Relaxed structures: PbGe

Films of PbGe with (110) faces were cut to different thicknesses. Each has the bulk's composition, and bare surfaces. The in-plane lattice was held at the bulk's, and all atoms relaxed.

The (110) surface of PbGe (F-43m), 4.5 Å film, relaxed in PBE (GPAW):
4
Lattice="6.4291 0 0 0 4.5461 0 0 0 15.2723" pbc="T T F"
Ge 1.36 0 6.167
Pb 0.247 2.273 7.31
Pb 3.461 0 7.962
Ge 4.575 2.273 9.105
